Relaxed structures: MgC2

In MgC2, one Mg atom in 16 was replaced by Ge, Se or Ru. All runs used one cell of 48 atoms, in which the atoms and the lattice relaxed.

Ge substituting for Mg in MgC2 (P42/mnm), 1 in 16, relaxed in HSE06:
{"group": "Immm", "cell": {"a": 9.952, "b": 11.092, "c": 11.264}, "sites": [["C", "4i", 0, 0, 0.2066], ["C", "4i", 0, 0, 0.3163], ["C", "4j", 0, 0.5, 0.1939], ["C", "4j", 0, 0.5, 0.3044], ["C", "8l", 0, 0.2456, 0.0554], ["C", "8l", 0, 0.248, 0.4447], ["C", "8n", 0.2423, 0.4439, 0.5], ["C", "8n", 0.2469, 0.444, 0], ["C", "16o", 0.2496, 0.306, 0.2487], ["Ge", "2a", 0, 0, 0], ["Mg", "2b", 0, 0.5, 0.5], ["Mg", "2c", 0, 0, 0.5], ["Mg", "2d", 0, 0.5, 0], ["Mg", "8l", 0, 0.2455, 0.2504], ["Mg", "8m", 0.2469, 0.5, 0.2442], ["Mg", "8n", 0.2477, 0.2503, 0.5]]}

Ge substituting for Mg in MgC2 (P42/mnm), 1 in 16, relaxed in PBEsol:
{"group": "Immm", "cell": {"a": 9.868, "b": 11.078, "c": 11.24}, "sites": [["C", "4i", 0, 0, 0.2054], ["C", "4i", 0, 0, 0.3164], ["C", "4j", 0, 0.5, 0.1934], ["C", "4j", 0, 0.5, 0.3051], ["C", "8l", 0, 0.2445, 0.056], ["C", "8l", 0, 0.2481, 0.4442], ["C", "8n", 0.2428, 0.4434, 0.5], ["C", "8n", 0.2469, 0.4435, 0], ["C", "16o", 0.2496, 0.3065, 0.2488], ["Ge", "2a", 0, 0, 0], ["Mg", "2b", 0, 0.5, 0.5], ["Mg", "2c", 0, 0, 0.5], ["Mg", "2d", 0, 0.5, 0], ["Mg", "8l", 0, 0.2456, 0.2504], ["Mg", "8m", 0.2475, 0.5, 0.2457], ["Mg", "8n", 0.248, 0.2502, 0.5]]}

Ge substituting for Mg in MgC2 (P42/mnm), 1 in 16, relaxed in r2SCAN:
{"group": "Immm", "cell": {"a": 9.929, "b": 11.115, "c": 11.282}, "sites": [["C", "4i", 0, 0, 0.2063], ["C", "4i", 0, 0, 0.3162], ["C", "4j", 0, 0.5, 0.1938], ["C", "4j", 0, 0.5, 0.3044], ["C", "8l", 0, 0.2459, 0.0554], ["C", "8l", 0, 0.2478, 0.4447], ["C", "8n", 0.2419, 0.4439, 0.5], ["C", "8n", 0.247, 0.444, 0], ["C", "16o", 0.2497, 0.306, 0.2486], ["Ge", "2a", 0, 0, 0], ["Mg", "2b", 0, 0.5, 0.5], ["Mg", "2c", 0, 0, 0.5], ["Mg", "2d", 0, 0.5, 0], ["Mg", "8l", 0, 0.2455, 0.2504], ["Mg", "8m", 0.2469, 0.5, 0.2442], ["Mg", "8n", 0.2477, 0.2503, 0.5]]}

Ge substituting for Mg in MgC2 (P42/mnm), 1 in 16, relaxed in r2SCAN+SOC:
{"group": "Immm", "cell": {"a": 9.929, "b": 11.115, "c": 11.282}, "sites": [["C", "4i", 0, 0, 0.2064], ["C", "4i", 0, 0, 0.3162], ["C", "4j", 0, 0.5, 0.1938], ["C", "4j", 0, 0.5, 0.3044], ["C", "8l", 0, 0.2459, 0.0554], ["C", "8l", 0, 0.2478, 0.4447], ["C", "8n", 0.2419, 0.4439, 0.5], ["C", "8n", 0.247, 0.444, 0], ["C", "16o", 0.2497, 0.306, 0.2487], ["Ge", "2a", 0, 0, 0], ["Mg", "2b", 0, 0.5, 0.5], ["Mg", "2c", 0, 0, 0.5], ["Mg", "2d", 0, 0.5, 0], ["Mg", "8l", 0, 0.2454, 0.2504], ["Mg", "8m", 0.2469, 0.5, 0.2442], ["Mg", "8n", 0.2477, 0.2503, 0.5]]}

Se substituting for Mg in MgC2 (P42/mnm), 1 in 16, relaxed in HSE06:
{"group": "Immm", "cell": {"a": 9.829, "b": 11.126, "c": 11.245}, "sites": [["C", "4g", 0, 0.1943, 0], ["C", "4g", 0, 0.3058, 0], ["C", "4h", 0, 0.197, 0.5], ["C", "4h", 0, 0.3086, 0.5], ["C", "8l", 0, 0.0557, 0.2802], ["C", "8l", 0, 0.4441, 0.2583], ["C", "8m", 0.2364, 0, 0.056], ["C", "8m", 0.2435, 0.5, 0.0553], ["C", "16o", 0.2496, 0.2523, 0.1947], ["Mg", "2b", 0, 0.5, 0.5], ["Mg", "2c", 0, 0, 0.5], ["Mg", "2d", 0, 0.5, 0], ["Mg", "8l", 0, 0.2499, 0.2707], ["Mg", "8m", 0.2456, 0, 0.2502], ["Mg", "8n", 0.2445, 0.2635, 0], ["Se", "2a", 0, 0, 0]]}

Se substituting for Mg in MgC2 (P42/mnm), 1 in 16, relaxed in PBEsol:
{"group": "Immm", "cell": {"a": 9.749, "b": 11.112, "c": 11.223}, "sites": [["C", "4g", 0, 0.1937, 0], ["C", "4g", 0, 0.3063, 0], ["C", "4h", 0, 0.1962, 0.5], ["C", "4h", 0, 0.309, 0.5], ["C", "8l", 0, 0.0563, 0.2801], ["C", "8l", 0, 0.4436, 0.2574], ["C", "8m", 0.2365, 0, 0.0566], ["C", "8m", 0.244, 0.5, 0.0559], ["C", "16o", 0.2498, 0.2527, 0.1941], ["Mg", "2b", 0, 0.5, 0.5], ["Mg", "2c", 0, 0, 0.5], ["Mg", "2d", 0, 0.5, 0], ["Mg", "8l", 0, 0.2499, 0.2689], ["Mg", "8m", 0.2461, 0, 0.2502], ["Mg", "8n", 0.2458, 0.2643, 0], ["Se", "2a", 0, 0, 0]]}

Se substituting for Mg in MgC2 (P42/mnm), 1 in 16, relaxed in r2SCAN:
{"group": "Immm", "cell": {"a": 9.811, "b": 11.15, "c": 11.268}, "sites": [["C", "4g", 0, 0.1945, 0], ["C", "4g", 0, 0.3061, 0], ["C", "4h", 0, 0.1969, 0.5], ["C", "4h", 0, 0.3086, 0.5], ["C", "8l", 0, 0.0558, 0.2801], ["C", "8l", 0, 0.4441, 0.258], ["C", "8m", 0.2378, 0, 0.0561], ["C", "8m", 0.2435, 0.5, 0.0554], ["C", "16o", 0.2497, 0.2525, 0.1947], ["Mg", "2b", 0, 0.5, 0.5], ["Mg", "2c", 0, 0, 0.5], ["Mg", "2d", 0, 0.5, 0], ["Mg", "8l", 0, 0.25, 0.2712], ["Mg", "8m", 0.2459, 0, 0.2502], ["Mg", "8n", 0.2445, 0.2645, 0], ["Se", "2a", 0, 0, 0]]}

Se substituting for Mg in MgC2 (P42/mnm), 1 in 16, relaxed in r2SCAN+SOC:
{"group": "Immm", "cell": {"a": 9.811, "b": 11.15, "c": 11.268}, "sites": [["C", "4g", 0, 0.1945, 0], ["C", "4g", 0, 0.3061, 0], ["C", "4h", 0, 0.1969, 0.5], ["C", "4h", 0, 0.3086, 0.5], ["C", "8l", 0, 0.0558, 0.2801], ["C", "8l", 0, 0.4441, 0.258], ["C", "8m", 0.2379, 0, 0.0561], ["C", "8m", 0.2435, 0.5, 0.0554], ["C", "16o", 0.2497, 0.2525, 0.1947], ["Mg", "2b", 0, 0.5, 0.5], ["Mg", "2c", 0, 0, 0.5], ["Mg", "2d", 0, 0.5, 0], ["Mg", "8l", 0, 0.25, 0.2713], ["Mg", "8m", 0.2459, 0, 0.2502], ["Mg", "8n", 0.2445, 0.2644, 0], ["Se", "2a", 0, 0, 0]]}

Ru substituting for Mg in MgC2 (P42/mnm), 1 in 16, relaxed in HSE06:
{"group": "Immm", "cell": {"a": 9.787, "b": 11.032, "c": 11.088}, "sites": [["C", "4g", 0, 0.1853, 0], ["C", "4g", 0, 0.2988, 0], ["C", "4h", 0, 0.1941, 0.5], ["C", "4h", 0, 0.3065, 0.5], ["C", "8l", 0, 0.0568, 0.2169], ["C", "8l", 0, 0.4438, 0.2478], ["C", "8m", 0.2392, 0, 0.0564], ["C", "8m", 0.245, 0, 0.444], ["C", "16o", 0.2498, 0.2517, 0.306], ["Mg", "2b", 0, 0.5, 0.5], ["Mg", "2c", 0, 0, 0.5], ["Mg", "2d", 0, 0.5, 0], ["Mg", "8l", 0, 0.2508, 0.2285], ["Mg", "8m", 0.2489, 0, 0.2493], ["Mg", "8n", 0.2466, 0.2595, 0.5], ["Ru", "2a", 0, 0, 0]]}

Ru substituting for Mg in MgC2 (P42/mnm), 1 in 16, relaxed in PBEsol:
{"group": "Immm", "cell": {"a": 9.695, "b": 11.013, "c": 11.076}, "sites": [["C", "4g", 0, 0.1837, 0], ["C", "4g", 0, 0.2988, 0], ["C", "4h", 0, 0.1936, 0.5], ["C", "4h", 0, 0.3072, 0.5], ["C", "8l", 0, 0.0575, 0.2132], ["C", "8l", 0, 0.4432, 0.2489], ["C", "8m", 0.2367, 0, 0.0571], ["C", "8m", 0.245, 0, 0.4435], ["C", "16o", 0.25, 0.2523, 0.3065], ["Mg", "2b", 0, 0.5, 0.5], ["Mg", "2c", 0, 0, 0.5], ["Mg", "2d", 0, 0.5, 0], ["Mg", "8l", 0, 0.2509, 0.2289], ["Mg", "8m", 0.2493, 0, 0.2493], ["Mg", "8n", 0.2478, 0.2609, 0.5], ["Ru", "2a", 0, 0, 0]]}

Ru substituting for Mg in MgC2 (P42/mnm), 1 in 16, relaxed in r2SCAN:
{"group": "Immm", "cell": {"a": 9.767, "b": 11.054, "c": 11.111}, "sites": [["C", "4g", 0, 0.1847, 0], ["C", "4g", 0, 0.2985, 0], ["C", "4h", 0, 0.1941, 0.5], ["C", "4h", 0, 0.3066, 0.5], ["C", "8l", 0, 0.0568, 0.2183], ["C", "8l", 0, 0.4438, 0.2474], ["C", "8m", 0.2397, 0, 0.0565], ["C", "8m", 0.2451, 0, 0.444], ["C", "16o", 0.25, 0.2483, 0.194], ["Mg", "2b", 0, 0.5, 0.5], ["Mg", "2c", 0, 0, 0.5], ["Mg", "2d", 0, 0.5, 0], ["Mg", "8l", 0, 0.251, 0.2273], ["Mg", "8m", 0.2493, 0, 0.2493], ["Mg", "8n", 0.2463, 0.2593, 0.5], ["Ru", "2a", 0, 0, 0]]}

Ru substituting for Mg in MgC2 (P42/mnm), 1 in 16, relaxed in r2SCAN+SOC:
{"group": "Immm", "cell": {"a": 9.766, "b": 11.054, "c": 11.111}, "sites": [["C", "4g", 0, 0.1847, 0], ["C", "4g", 0, 0.2985, 0], ["C", "4h", 0, 0.1941, 0.5], ["C", "4h", 0, 0.3066, 0.5], ["C", "8l", 0, 0.0568, 0.2184], ["C", "8l", 0, 0.4438, 0.2474], ["C", "8m", 0.2398, 0, 0.0565], ["C", "8m", 0.2451, 0, 0.444], ["C", "16o", 0.25, 0.2483, 0.194], ["Mg", "2b", 0, 0.5, 0.5], ["Mg", "2c", 0, 0, 0.5], ["Mg", "2d", 0, 0.5, 0], ["Mg", "8l", 0, 0.251, 0.2273], ["Mg", "8m", 0.2493, 0, 0.2493], ["Mg", "8n", 0.2463, 0.2593, 0.5], ["Ru", "2a", 0, 0, 0]]}
